Computed properties of NbV2CrN4 (Cmmm)

NbV2CrN4 was derived from TiV2CrN4 (P2/m; itself made from TiN by substitution) by rearranging the V and Cr atoms into a pattern of space group Cmmm, then replacing Ti by Nb.

How was it computed?
GPAW relaxed the cell in PBEsol, with GPAW's PBE PAW data sets, plane waves to 850 eV, Gaussian smearing of 0.1 eV. A copy was also relaxed with the machine-learned potential PET-OMat-S and r2SCAN (VASP).

Computing times, on virtual CPUs of a shared Intel Xeon server
Method | k-points | One run
PBEsol (GPAW) | 8×8×12 | 11 min on 8 CPUs
r2SCAN (VASP) | 8×8×12 | not given
MS-B86bl (VASP) | 8×8×12 | not given
HSE06 (VASP) | 6×6×10 | not given
RPA@PBEsol (VASP) | n/a | not given
PET-OMat-S | n/a | under 1 s on 1 CPU
PBEsol+DMFT (w2dynamics) | 14×8×8 | not given
One run is the wall time to compute the 8-atom cell from scratch, at fixed geometry with those k-points, plus any analysis of its bands, orbitals and charges, which differs between methods. HSE06 (VASP) takes its exact exchange from every second k-point along each axis. The RPA's time for a cell covers about twenty starts of its program, on the primitive cell and several k-meshes, which count as one run. DMFT's k-points and times are for primitive cells, which can have fewer atoms, and one run covers its bands and all the iterations of its loop.

A machine-learned potential finds that this structure, once disturbed, distorts and gains at least 30 meV per atom. The density of states is a broadened average over interpolated bands, and can be 20% or more from the value at the Fermi level itself. The spins were started parallel, and another order may lie lower.

What does the calculation predict?
Property | PBEsol | PET-OMat-S | r2SCAN
Formation energy (eV/atom) | −0.956 | −0.834 | n/a
Spin moment per atom (μB) | 0.16 | n/a | 0.73
Volume per atom (Å³) | 9.03 | 9.38 | n/a
Bulk modulus (GPa) | n/a | 252 | n/a
Density of states at E_F (states/eV per atom) | 0.81 | n/a | 0.52

It has no band gap in PBEsol. Dynamical mean-field theory (PBEsol+DMFT in w2dynamics; U = 5.7 eV and J = 0.7 eV on Cr d; U = 3.1 eV and J = 0.48 eV on Nb d; U = 5.8 eV and J = 0.64 eV on V d; a static U of 6 eV on N p) describes the paramagnet at 600 K. Such results depend on U and J, and some true Mott insulators stay metals. The paramagnet is a bad metal, in which d electrons of Cr scatter too strongly to form quasiparticles, so it has no mass enhancement. It has unscreened d moments of up to 2.1 μB.

What is known of its stability?
At 0 K, PET-OMat-S finds it unstable, with imaginary vibration at the zone centre (down to 214i cm⁻¹). The RPA's numerical error is about 5 meV per atom in a crystal with a clear gap and 15 in one without (40 in a magnetic metal), or at times three times that, so it doesn't resolve smaller differences. Its formation energies count from magnetic elements whose own energies can be 0.1 to 0.2 eV per atom off. In RPA@PBEsol (VASP), at the PBEsol geometry and so with some strain energy, this crystal's formation energy from the elements is −0.825 eV/atom.

Where are the atoms?
The crystal is orthorhombic (Cmmm). Its primitive cell in extended XYZ format, in Å:
8
Lattice="5.0912 0 -0.049 -1.7027 0 4.7983 0 -2.9659 0" pbc="T T T"
N -0.046 0 3.512
N 0.808 -1.483 1.215
N 2.596 -1.483 3.523
N 3.45 0 1.226
Nb 0.851 -1.483 4.768
V -1.695 0 4.793
V 1.702 0 2.369
Cr -0.843 -1.483 2.393